Relaxed structures: Ba2SiO4

In Ba2SiO4, one Ba atom in 8 (20-fold site) was replaced by Na, La or Pb. All runs used one cell of 28 atoms, in which the atoms and the lattice relaxed.

La substituting for Ba (20-fold site) in Ba2SiO4 (Pnma), 1 in 8, spin-polarized, relaxed in PBEsol (Quantum ESPRESSO):
28
Lattice="0.0244 -5.7663 0.0101 -7.4696 0.0319 0.0382 0.0533 0.0186 -10.2134" pbc="T T T"
O -3.674 -4.281 -9.448
O -6.044 -1.333 -9.434
Si -2.046 -4.307 -9.33
Ba -6.262 -4.249 -9.34
O -1.454 -2.935 -8.632
O -1.462 -5.574 -8.444
Ba -3.672 -1.384 -8.179
Ba -7.325 -1.385 -7.025
O -5.119 -2.973 -6.644
O -4.979 -5.669 -6.417
La -2.264 -4.315 -6.074
O -7.31 -4.377 -6.03
Si -5.665 -4.292 -5.848
O -2.228 -1.909 -5.809
O -5.223 -4.156 -4.264
Si -1.679 -1.46 -4.301
O -0.049 -1.398 -4.266
Ba -4.893 -1.406 -4.173
O -2.318 -5.719 -4.045
O -2.271 -2.482 -3.172
Ba -0.099 -4.284 -3.137
Ba -3.805 -4.296 -1.955
O -6.075 -0.063 -1.529
O -6.041 -2.761 -1.448
Ba -1.221 -1.468 -0.778
Si -5.468 -1.381 -0.763
O -3.835 -1.349 -0.786
O -1.416 -4.429 -0.629

Pb substituting for Ba (20-fold site) in Ba2SiO4 (Pnma), 1 in 8, relaxed in PBEsol (Quantum ESPRESSO):
28
Lattice="0 -5.7197 0 -7.4728 0 -0.0274 -0.0374 0 -10.3729" pbc="T T T"
O -3.689 -4.29 -9.554
Si -2.055 -4.29 -9.599
O -5.994 -1.43 -9.65
Ba -6.278 -4.29 -9.503
O -1.418 -5.645 -8.929
O -1.418 -2.935 -8.929
Ba -3.685 -1.43 -8.32
Ba -0.027 -1.43 -7.248
O -5.364 -5.644 -6.783
O -5.364 -2.936 -6.783
Si -5.867 -4.29 -6.019
O -0.063 -4.29 -5.909
O -2.32 -1.43 -5.95
Pb -2.429 -4.29 -5.704
O -5.216 -4.29 -4.491
Ba -4.96 -1.43 -4.455
Si -1.708 -1.43 -4.416
O -0.088 -1.43 -4.292
O -2.331 -2.804 -3.736
O -2.331 -0.056 -3.736
Ba -0.025 -4.29 -3.094
Ba -3.81 -4.29 -1.997
O -6.013 -2.772 -1.547
O -6.013 -0.088 -1.547
O -3.752 -1.43 -0.919
O -1.461 -4.29 -0.8
Si -5.386 -1.43 -0.833
Ba -1.134 -1.43 -0.805
